Relaxed structures: Cs5AuAs2

In Cs5AuAs2, one Au atom in 4 was replaced by Ni, Zn or Cd. All runs used one cell of 32 atoms, in which the atoms and the lattice relaxed.

Cs5AuAs2 (R-3m), relaxed in r2SCAN:
{"group": "R-3m", "cell": {"a": 6.249, "c": 28.553}, "sites": [["As", "6c", 0, 0, 0.4122], ["Au", "3b", 0, 0, 0.5], ["Cs", "3a", 0, 0, 0], ["Cs", "6c", 0, 0, 0.1367], ["Cs", "6c", 0, 0, 0.2835]]}

Cs5AuAs2 (R-3m), relaxed in r2SCAN+rVV10:
{"group": "R-3m", "cell": {"a": 6.17, "c": 28.178}, "sites": [["As", "6c", 0, 0, 0.4114], ["Au", "3b", 0, 0, 0.5], ["Cs", "3a", 0, 0, 0], ["Cs", "6c", 0, 0, 0.1368], ["Cs", "6c", 0, 0, 0.2829]]}

Ni substituting for Au in Cs5AuAs2 (R-3m), 1 in 4, spin-polarized, relaxed in r2SCAN:
{"group": "R-3m", "cell": {"a": 12.483, "c": 28.361}, "sites": [["As", "6c", 0, 0, 0.0808], ["As", "18h", 0, 0.5, 0.0883], ["Au", "9e", 0, 0.5, 0], ["Cs", "3b", 0, 0, 0.5], ["Cs", "6c", 0, 0, 0.2163], ["Cs", "6c", 0, 0, 0.3628], ["Cs", "9d", 0, 0.5, 0.5], ["Cs", "18h", 0.0019, 0.5009, 0.7829], ["Cs", "18h", 0.0019, 0.5009, 0.6381], ["Ni", "3a", 0, 0, 0]]}

Ni substituting for Au in Cs5AuAs2 (R-3m), 1 in 4, spin-polarized, relaxed in PBEsol:
{"group": "R-3m", "cell": {"a": 12.25, "c": 27.92}, "sites": [["As", "6c", 0, 0, 0.0815], ["As", "18h", 0.0003, 0.5002, 0.0891], ["Au", "9e", 0, 0.5, 0], ["Cs", "3b", 0, 0, 0.5], ["Cs", "6c", 0, 0, 0.2164], ["Cs", "6c", 0, 0, 0.3638], ["Cs", "9d", 0, 0.5, 0.5], ["Cs", "18h", 0.0021, 0.501, 0.7831], ["Cs", "18h", 0.0026, 0.5013, 0.6372], ["Ni", "3a", 0, 0, 0]]}

Ni substituting for Au in Cs5AuAs2 (R-3m), 1 in 4, spin-polarized, relaxed in r2SCAN+rVV10:
{"group": "R-3m", "cell": {"a": 12.324, "c": 27.992}, "sites": [["As", "6c", 0, 0, 0.0816], ["As", "18h", 0, 0.5, 0.0892], ["Au", "9e", 0, 0.5, 0], ["Cs", "3b", 0, 0, 0.5], ["Cs", "6c", 0, 0, 0.2165], ["Cs", "6c", 0, 0, 0.3627], ["Cs", "9d", 0, 0.5, 0.5], ["Cs", "18h", 0.0017, 0.5009, 0.6381], ["Cs", "18h", 0.002, 0.501, 0.7823], ["Ni", "3a", 0, 0, 0]]}

Zn substituting for Au in Cs5AuAs2 (R-3m), 1 in 4, relaxed in r2SCAN:
{"group": "R-3m", "cell": {"a": 12.545, "c": 28.401}, "sites": [["As", "6c", 0, 0, 0.0818], ["As", "18h", 0.001, 0.5005, 0.9117], ["Au", "9e", 0, 0.5, 0], ["Cs", "3b", 0, 0, 0.5], ["Cs", "6c", 0, 0, 0.2157], ["Cs", "6c", 0, 0, 0.3641], ["Cs", "9d", 0, 0.5, 0.5], ["Cs", "18h", 0.0001, 0.5001, 0.217], ["Cs", "18h", 0.0079, 0.5039, 0.3624], ["Zn", "3a", 0, 0, 0]]}

Zn substituting for Au in Cs5AuAs2 (R-3m), 1 in 4, relaxed in PBEsol:
{"group": "R-3m", "cell": {"a": 12.311, "c": 27.97}, "sites": [["As", "6c", 0, 0, 0.0831], ["As", "18h", 0.001, 0.5005, 0.911], ["Au", "9e", 0, 0.5, 0], ["Cs", "3b", 0, 0, 0.5], ["Cs", "6c", 0, 0, 0.2154], ["Cs", "6c", 0, 0, 0.3648], ["Cs", "9d", 0, 0.5, 0.5], ["Cs", "18h", 0.0001, 0.5001, 0.2168], ["Cs", "18h", 0.0073, 0.5037, 0.3635], ["Zn", "3a", 0, 0, 0]]}

Zn substituting for Au in Cs5AuAs2 (R-3m), 1 in 4, relaxed in r2SCAN+rVV10:
{"group": "R-3m", "cell": {"a": 12.38, "c": 28.025}, "sites": [["As", "6c", 0, 0, 0.0826], ["As", "18h", 0.0008, 0.5004, 0.9109], ["Au", "9e", 0, 0.5, 0], ["Cs", "3b", 0, 0, 0.5], ["Cs", "6c", 0, 0, 0.2162], ["Cs", "6c", 0, 0, 0.3639], ["Cs", "9d", 0, 0.5, 0.5], ["Cs", "18h", 0, 0.5, 0.2175], ["Cs", "18h", 0.0075, 0.5037, 0.3623], ["Zn", "3a", 0, 0, 0]]}

Cd substituting for Au in Cs5AuAs2 (R-3m), 1 in 4, relaxed in r2SCAN:
{"group": "R-3m", "cell": {"a": 12.575, "c": 28.59}, "sites": [["As", "6c", 0, 0, 0.0883], ["As", "18h", 0.0005, 0.5003, 0.0878], ["Au", "9e", 0, 0.5, 0], ["Cd", "3a", 0, 0, 0], ["Cs", "3b", 0, 0, 0.5], ["Cs", "6c", 0, 0, 0.2178], ["Cs", "6c", 0, 0, 0.3657], ["Cs", "9d", 0, 0.5, 0.5], ["Cs", "18h", 0.0004, 0.5002, 0.2165], ["Cs", "18h", 0.0123, 0.5062, 0.3633]]}

Cd substituting for Au in Cs5AuAs2 (R-3m), 1 in 4, relaxed in PBEsol:
{"group": "R-3m", "cell": {"a": 12.342, "c": 28.154}, "sites": [["As", "6c", 0, 0, 0.0892], ["As", "18h", 0.0003, 0.5002, 0.0885], ["Au", "9e", 0, 0.5, 0], ["Cd", "3a", 0, 0, 0], ["Cs", "3b", 0, 0, 0.5], ["Cs", "6c", 0, 0, 0.2174], ["Cs", "6c", 0, 0, 0.3664], ["Cs", "9d", 0, 0.5, 0.5], ["Cs", "18h", 0.0005, 0.5002, 0.2163], ["Cs", "18h", 0.0118, 0.5059, 0.3644]]}

Cd substituting for Au in Cs5AuAs2 (R-3m), 1 in 4, relaxed in r2SCAN+rVV10:
{"group": "R-3m", "cell": {"a": 12.407, "c": 28.208}, "sites": [["As", "6c", 0, 0, 0.0891], ["As", "18h", 0.0006, 0.5003, 0.0886], ["Au", "9e", 0, 0.5, 0], ["Cd", "3a", 0, 0, 0], ["Cs", "3b", 0, 0, 0.5], ["Cs", "6c", 0, 0, 0.2186], ["Cs", "6c", 0, 0, 0.3654], ["Cs", "9d", 0, 0.5, 0.5], ["Cs", "18h", 0.0004, 0.5002, 0.217], ["Cs", "18h", 0.0116, 0.5058, 0.3632]]}
